Tetragonal PbNbO3 from first principles

This crystal was built from PbTiO3 (I4/m) by replacing Ti by Nb.

Method
Quantum ESPRESSO relaxed the cell in PBEsol, with GBRV 1.5 ultrasoft PBEsol pseudopotentials, cutoffs of 45 Ry for the orbitals and 360 Ry for the density, and Gaussian smearing of 0.1 eV. A copy was also relaxed with the machine-learned potential SevenNet-l3i5.

Computing times, on virtual CPUs of a shared server
Method | k-points | One run
PBEsol (Quantum ESPRESSO) | 8×8×8 | 7.3 min on 16 CPUs
r2SCAN (VASP) | 8×8×8 | not given
SevenNet-l3i5 | n/a | 1.1 s on 1 CPU
One run is the wall time to compute the 20-atom cell from scratch, at fixed geometry with those k-points, plus any analysis of its bands, orbitals and charges, which differs between methods.

A machine-learned potential finds that this structure, once disturbed, distorts and gains at least 38 meV per atom. The density of states is a broadened average over interpolated bands, and can be 20% or more from the value at the Fermi level itself.

Structure
The crystal is tetragonal, I4/m (No. 87), with a = 12.219 Å, c = 4.090 Å. Its sites are O 8h (0.1234, 0.4760, 0), 8h (0.0616, 0.2387, 0), 8h (0.2867, 0.1625, 0); Nb 8h (0.3646, 0.0234, 0); Pb 8h (0.3468, 0.3334, 0).

Properties
Property | Method and value
Formation energy (eV/atom) | PBEsol gives −1.989, SevenNet-l3i5 gives −1.886
Volume per atom (Å³) | PBEsol gives 15.27, SevenNet-l3i5 gives 18.26
Density of states within 0.4 eV of E_F (states/eV per atom) | PBEsol gives 0.28

It has no band gap in PBEsol, and the states at the Fermi level are mainly Nb d and O p.

Stability
At 0 K, SevenNet-l3i5 finds almost no stiffness against one strain.